HfAlCN (P3m1)

HfAlCN was derived from HfMoCN (P3m1; itself made from NbN by substitution) by replacing Mo by Al.

Structure relaxed by r2SCAN in our DFT code. Relaxed separately: PBEsol (our DFT code), the machine-learned potential PET-OMAD-S and PBE (VASP).

Computing times, on virtual CPUs of a shared Intel Xeon (Granite Rapids) server
Method | k-points | One run
r2SCAN (our DFT code) | 13×13×6 | 52 s on 1 CPU
PBEsol (our DFT code) | 13×13×6 | 34 s on 1 CPU
PBE (VASP) | 13×13×6 | not given
r2SCAN+D3(BJ)-ATM (our DFT code) | 13×13×6 | 36 s on 1 CPU
PET-OMAD-S | n/a | under 1 s on 1 CPU
One run is the wall time to compute the 4-atom cell from scratch, at fixed geometry with those k-points, plus any analysis of its bands, orbitals and charges, which differs between methods.

A machine-learned potential finds that this structure, once disturbed, distorts and gains at least 303 meV per atom. The formation energy's elemental references include diamond-cubic C. In r2SCAN, the conduction edge lies off the points of symmetry and was only roughly located, which at times puts the electron mass 10% or more off. In r2SCAN, the valence edge lies off the points of symmetry and was only roughly located, which at times puts the hole mass 10% or more off.

data_HfAlCN
_symmetry_space_group_name_H-M 'P3m1'
_symmetry_Int_Tables_number 156
_cell_length_a 3.07
_cell_length_b 3.07
_cell_length_c 5.475
_cell_angle_alpha 90
_cell_angle_beta 90
_cell_angle_gamma 120
loop_
_atom_site_label
_atom_site_fract_x
_atom_site_fract_y
_atom_site_fract_z
C1 0.3333 0.6667 0.0024
N1 0.3333 0.6667 0.5329
Al1 0.6667 0.3333 0.7355
Hf1 0.6667 0.3333 0.2293

Hf has 3 C at 2.16 Å; Al has 3 C at 2.30 and 3 N at 2.09 Å.

At 0 K, PBEsol finds it unstable against strain.

Band gap (eV): r2SCAN gives 0.36, PBEsol gives 0.20, PBE gives 0.23
Formation energy (eV/atom): r2SCAN gives −0.491, PBEsol gives −0.438, PET-OMAD-S gives −0.443
Volume per atom (Å³): r2SCAN gives 11.17, PBEsol gives 11.02, PET-OMAD-S gives 11.01, PBE gives 11.29
Harmonic-mean electron mass (m_e): r2SCAN gives 0.353
Harmonic-mean hole mass (m_e): r2SCAN gives 0.27
Highest TO phonon at Γ (cm⁻¹): PBEsol gives 660, PET-OMAD-S gives 668

In r2SCAN the gap is nearly direct; the valence edge is mainly C p and N p; the conduction edge is mainly Hf d.